Hf2Ta3V2C7 (R3m)

The starting structure is that of TaC (Fm-3m), with 2/7 of the Ta replaced by Hf and 2/7 of the Ta replaced by V in one ordered arrangement.

How was it computed?
The geometry is from PBEsol (Quantum ESPRESSO, 50 Ry cutoff) under symmetry constraints. Values from the machine-learned potential MACE-MPA-0 follow a separate relaxation.

Computing times, on virtual CPUs of a shared server
Method | k-points | One run
PBEsol (Quantum ESPRESSO) | 12×12×12 | 15 min on 16 CPUs
SCAN (VASP) | 12×12×12 | not given
MACE-MPA-0 | n/a | under 1 s on 1 CPU
One run is the wall time to compute the 14-atom cell from scratch, at fixed geometry with those k-points, plus any analysis of its bands, orbitals and charges, which differs between methods.

The density of states is a broadened average over interpolated bands, and can be 20% or more from the value at the Fermi level itself. The formation energy's elemental references include diamond-cubic C. The k-mesh alone can make changes of about 3% in the density of states, so its trend here is hardly resolved.

Where are the atoms?
The crystal is trigonal (R3m). Its primitive cell in extended XYZ format, in Å:
14
Lattice="-1.5643 -2.7095 0 3.1286 0 0 -1.5643 0.9032 17.624" pbc="T T T"
C 1.564 -0.903 1.136
C 0 0 3.873
C 0 -1.806 6.42
C 1.564 -0.903 8.69
C 0 0 11.414
C 0 -1.806 13.945
C -1.564 -0.903 16.22
V 0 0 7.533
V 0 0 15.086
Hf 0 -1.806 2.506
Hf 0 -1.806 10.011
Ta 0 -1.806 17.462
Ta 1.564 -0.903 5.175
Ta -1.564 -0.903 12.709

What does the calculation predict?
Formation energy (eV/atom): PBEsol gives −0.714, MACE-MPA-0 gives −0.678
Volume per atom (Å³): PBEsol gives 10.67, MACE-MPA-0 gives 10.94
Bulk modulus (GPa): MACE-MPA-0 gives 316
Density of states within 0.4 eV of E_F (states/eV per atom): PBEsol gives 0.35

It has no band gap in PBEsol, and the states at the Fermi level are mainly V d and Ta d.

What is known of its stability?
At 0 K, MACE-MPA-0 finds no imaginary vibration in a supercell of 56 atoms.